Relaxed structures: LaY3Hf4O14

Biaxial strain was applied to LaY3Hf4O14 in the (0001) plane. Positive strain is tensile. Indices refer to the conventional cell of the ordered crystal (R-3m). On the cubic axes of the simpler crystal in which Y and La aren't told apart, (0001) is of the type {111}. The atoms and the rest of the lattice relaxed, so that the only stress is the imposed one.

LaY3Hf4O14 (R-3m), relaxed in HSE06 (VASP):
{"group": "R-3m", "cell": {"a": 7.425, "c": 18.181}, "sites": [["Hf", "3b", 0, 0, 0.5], ["Hf", "9e", 0, 0.5, 0], ["La", "3a", 0, 0, 0], ["O", "6c", 0, 0, 0.1309], ["O", "18h", 0.0532, 0.5266, 0.1117], ["O", "18h", 0.0555, 0.5277, 0.3632], ["Y", "9d", 0, 0.5, 0.5]]}

LaY3Hf4O14 (R-3m), relaxed in PBEsol (VASP):
{"group": "R-3m", "cell": {"a": 7.402, "c": 18.114}, "sites": [["Hf", "3b", 0, 0, 0.5], ["Hf", "9e", 0, 0.5, 0], ["La", "3a", 0, 0, 0], ["O", "6c", 0, 0, 0.1307], ["O", "18h", 0.0513, 0.5257, 0.1122], ["O", "18h", 0.054, 0.527, 0.3636], ["Y", "9d", 0, 0.5, 0.5]]}

LaY3Hf4O14 (R-3m), -0.5% biaxial strain in the (0001) plane, relaxed in HSE06 (VASP):
{"group": "R-3m", "cell": {"a": 7.388, "c": 18.248}, "sites": [["Hf", "3b", 0, 0, 0.5], ["Hf", "9e", 0, 0.5, 0], ["La", "3a", 0, 0, 0], ["O", "6c", 0, 0, 0.1305], ["O", "18h", 0.0527, 0.5264, 0.1116], ["O", "18h", 0.055, 0.5275, 0.3633], ["Y", "9d", 0, 0.5, 0.5]]}

LaY3Hf4O14 (R-3m), -0.5% biaxial strain in the (0001) plane, relaxed in PBEsol (VASP):
{"group": "R-3m", "cell": {"a": 7.365, "c": 18.182}, "sites": [["Hf", "3b", 0, 0, 0.5], ["Hf", "9e", 0, 0.5, 0], ["La", "3a", 0, 0, 0], ["O", "6c", 0, 0, 0.1304], ["O", "18h", 0.051, 0.5255, 0.1121], ["O", "18h", 0.0534, 0.5267, 0.3638], ["Y", "9d", 0, 0.5, 0.5]]}

LaY3Hf4O14 (R-3m), -0.5% biaxial strain in the (0001) plane, relaxed in r2SCAN (VASP):
{"group": "R-3m", "cell": {"a": 7.402, "c": 18.267}, "sites": [["Hf", "3b", 0, 0, 0.5], ["Hf", "9e", 0, 0.5, 0], ["La", "3a", 0, 0, 0], ["O", "6c", 0, 0, 0.1305], ["O", "18h", 0.0528, 0.5264, 0.1116], ["O", "18h", 0.0553, 0.5277, 0.3633], ["Y", "9d", 0, 0.5, 0.5]]}

LaY3Hf4O14 (R-3m), -1% biaxial strain in the (0001) plane, relaxed in HSE06 (VASP):
{"group": "R-3m", "cell": {"a": 7.351, "c": 18.316}, "sites": [["Hf", "3b", 0, 0, 0.5], ["Hf", "9e", 0, 0.5, 0], ["La", "3a", 0, 0, 0], ["O", "6c", 0, 0, 0.1302], ["O", "18h", 0.0523, 0.5262, 0.1115], ["O", "18h", 0.0545, 0.5272, 0.3634], ["Y", "9d", 0, 0.5, 0.5]]}

LaY3Hf4O14 (R-3m), -1% biaxial strain in the (0001) plane, relaxed in PBEsol (VASP):
{"group": "R-3m", "cell": {"a": 7.328, "c": 18.253}, "sites": [["Hf", "3b", 0, 0, 0.5], ["Hf", "9e", 0, 0.5, 0], ["La", "3a", 0, 0, 0], ["O", "6c", 0, 0, 0.13], ["O", "18h", 0.0507, 0.5253, 0.1119], ["O", "18h", 0.0529, 0.5264, 0.364], ["Y", "9d", 0, 0.5, 0.5]]}

LaY3Hf4O14 (R-3m), -1% biaxial strain in the (0001) plane, relaxed in r2SCAN (VASP):
{"group": "R-3m", "cell": {"a": 7.365, "c": 18.336}, "sites": [["Hf", "3b", 0, 0, 0.5], ["Hf", "9e", 0, 0.5, 0], ["La", "3a", 0, 0, 0], ["O", "6c", 0, 0, 0.1302], ["O", "18h", 0.0525, 0.5262, 0.1115], ["O", "18h", 0.0548, 0.5274, 0.3635], ["Y", "9d", 0, 0.5, 0.5]]}

LaY3Hf4O14 (R-3m), -1.5% biaxial strain in the (0001) plane, relaxed in HSE06 (VASP):
{"group": "R-3m", "cell": {"a": 7.314, "c": 18.385}, "sites": [["Hf", "3b", 0, 0, 0.5], ["Hf", "9e", 0, 0.5, 0], ["La", "3a", 0, 0, 0], ["O", "6c", 0, 0, 0.1299], ["O", "18h", 0.052, 0.526, 0.1113], ["O", "18h", 0.054, 0.527, 0.3636], ["Y", "9d", 0, 0.5, 0.5]]}

LaY3Hf4O14 (R-3m), -1.5% biaxial strain in the (0001) plane, relaxed in PBEsol (VASP):
{"group": "R-3m", "cell": {"a": 7.291, "c": 18.323}, "sites": [["Hf", "3b", 0, 0, 0.5], ["Hf", "9e", 0, 0.5, 0], ["La", "3a", 0, 0, 0], ["O", "6c", 0, 0, 0.1297], ["O", "18h", 0.0503, 0.5252, 0.1117], ["O", "18h", 0.0523, 0.5262, 0.3642], ["Y", "9d", 0, 0.5, 0.5]]}

LaY3Hf4O14 (R-3m), -1.5% biaxial strain in the (0001) plane, relaxed in r2SCAN (VASP):
{"group": "R-3m", "cell": {"a": 7.327, "c": 18.405}, "sites": [["Hf", "3b", 0, 0, 0.5], ["Hf", "9e", 0, 0.5, 0], ["La", "3a", 0, 0, 0], ["O", "6c", 0, 0, 0.1298], ["O", "18h", 0.0521, 0.5261, 0.1113], ["O", "18h", 0.0543, 0.5272, 0.3637], ["Y", "9d", 0, 0.5, 0.5]]}

LaY3Hf4O14 (R-3m), -1.5% biaxial strain in the (0001) plane, other dimensions held, relaxed in HSE06 (VASP):
{"group": "R-3m", "cell": {"a": 7.314, "c": 18.181}, "sites": [["Hf", "3b", 0, 0, 0.5], ["Hf", "9e", 0, 0.5, 0], ["La", "3a", 0, 0, 0], ["O", "6c", 0, 0, 0.1303], ["O", "18h", 0.0515, 0.5257, 0.1118], ["O", "18h", 0.0538, 0.5269, 0.3638], ["Y", "9d", 0, 0.5, 0.5]]}

LaY3Hf4O14 (R-3m), -1.5% biaxial strain in the (0001) plane, other dimensions held, relaxed in PBEsol (VASP):
{"group": "R-3m", "cell": {"a": 7.291, "c": 18.114}, "sites": [["Hf", "3b", 0, 0, 0.5], ["Hf", "9e", 0, 0.5, 0], ["La", "3a", 0, 0, 0], ["O", "6c", 0, 0, 0.1301], ["O", "18h", 0.0497, 0.5248, 0.1122], ["O", "18h", 0.0522, 0.5261, 0.3643], ["Y", "9d", 0, 0.5, 0.5]]}

LaY3Hf4O14 (R-3m), -1.5% biaxial strain in the (0001) plane, other dimensions held, relaxed in r2SCAN (VASP):
{"group": "R-3m", "cell": {"a": 7.327, "c": 18.201}, "sites": [["Hf", "3b", 0, 0, 0.5], ["Hf", "9e", 0, 0.5, 0], ["La", "3a", 0, 0, 0], ["O", "6c", 0, 0, 0.1302], ["O", "18h", 0.0516, 0.5258, 0.1118], ["O", "18h", 0.0542, 0.5271, 0.3638], ["Y", "9d", 0, 0.5, 0.5]]}
